SnMoSe4 (P3m1)

The starting structure is that of SnS2 (P6_3mc), with half of the Sn replaced by Mo and S replaced by Se in one ordered arrangement.

rev-vdW-DF2: plane-wave DFT (VASP), gave the structure

Computing times, on virtual CPUs of a shared server
Method | k-points | One run
rev-vdW-DF2 (VASP) | 12×12×3 | not given
r2SCAN (GPAW) | 12×12×3 | 3.9 min on 4 CPUs
One run is the wall time to compute the 6-atom cell from scratch, at fixed geometry with those k-points, plus any analysis of its bands, orbitals and charges, which differs between methods.

A machine-learned potential finds that this structure, once disturbed, distorts and gains at least 89 meV per atom. The density of states is a broadened average over interpolated bands, and can be 20% or more from the value at the Fermi level itself. The orbitals' densities at the program's own Fermi level add up to more than the rev-vdW-DF2 density of states. Two such values in three are over 10% too low, and some by half.

The crystal is trigonal (P3m1). Its primitive cell in POSCAR format:
SnMoSe4
1.0
3.6277 0 0
-1.8139 3.1417 0
0 0 12.3208
Se Mo Sn
4 1 1
Direct
0.6667 0.3333 0.7515
0.3333 0.6667 0.2596
0 0 0.9873
0 0 0.5012
0.3333 0.6667 0.6266
0.6667 0.3333 0.1237

Formation energy (eV/atom): rev-vdW-DF2 gives −0.281
Volume per atom (Å³): rev-vdW-DF2 gives 23.40
Density of states at E_F (states/eV per atom): rev-vdW-DF2 gives 0.30

It has no band gap in rev-vdW-DF2, and the states at the Fermi level are mainly Mo d and Se p. Local-orbital vdW-DF in the program SIESTA disagrees on the volume per atom, giving 27.01 Å³.

At 0 K, local-orbital vdW-DF in the program SIESTA finds it unstable, with imaginary vibration at the zone centre (down to 73i cm⁻¹).